Relaxed structures: FeCoPtNi

Biaxial strain was applied to FeCoPtNi in the (010) plane. Positive strain is tensile. Indices refer to the conventional cell of the ordered crystal (Pmmm). On the tetragonal axes of the simpler crystal in which Fe and Co aren't told apart, (010) is of the type {100}. The atoms and the rest of the lattice relaxed, so that the only stress is the imposed one.

FeCoPtNi (Pmmm), -2.4% biaxial strain in the (010) plane, spin-polarized, relaxed in PBEsol (VASP):
{"group": "Pmmm", "cell": {"a": 3.498, "b": 3.596, "c": 3.709}, "sites": [["Co", "1d", 0.5, 0, 0.5], ["Fe", "1a", 0, 0, 0], ["Ni", "1f", 0.5, 0.5, 0], ["Pt", "1g", 0, 0.5, 0.5]]}

FeCoPtNi (Pmmm), -1.2% biaxial strain in the (010) plane, spin-polarized, relaxed in PBEsol (VASP):
{"group": "Pmmm", "cell": {"a": 3.541, "b": 3.641, "c": 3.659}, "sites": [["Co", "1d", 0.5, 0, 0.5], ["Fe", "1a", 0, 0, 0], ["Ni", "1f", 0.5, 0.5, 0], ["Pt", "1g", 0, 0.5, 0.5]]}

FeCoPtNi (Pmmm), +1.2% biaxial strain in the (010) plane, spin-polarized, relaxed in PBEsol (VASP):
{"group": "Pmmm", "cell": {"a": 3.556, "b": 3.627, "c": 3.729}, "sites": [["Co", "1f", 0.5, 0.5, 0], ["Fe", "1a", 0, 0, 0], ["Ni", "1g", 0, 0.5, 0.5], ["Pt", "1d", 0.5, 0, 0.5]]}

FeCoPtNi (Pmmm), +2.4% biaxial strain in the (010) plane, spin-polarized, relaxed in PBEsol (VASP):
{"group": "Pmmm", "cell": {"a": 3.503, "b": 3.67, "c": 3.773}, "sites": [["Co", "1f", 0.5, 0.5, 0], ["Fe", "1a", 0, 0, 0], ["Ni", "1g", 0, 0.5, 0.5], ["Pt", "1d", 0.5, 0, 0.5]]}

FeCoPtNi (Pmmm), +2.4% biaxial strain in the (010) plane, other dimensions held, spin-polarized, relaxed in PBEsol (VASP):
{"group": "Pmmm", "cell": {"a": 3.608, "b": 3.67, "c": 3.773}, "sites": [["Co", "1f", 0.5, 0.5, 0], ["Fe", "1a", 0, 0, 0], ["Ni", "1g", 0, 0.5, 0.5], ["Pt", "1d", 0.5, 0, 0.5]]}
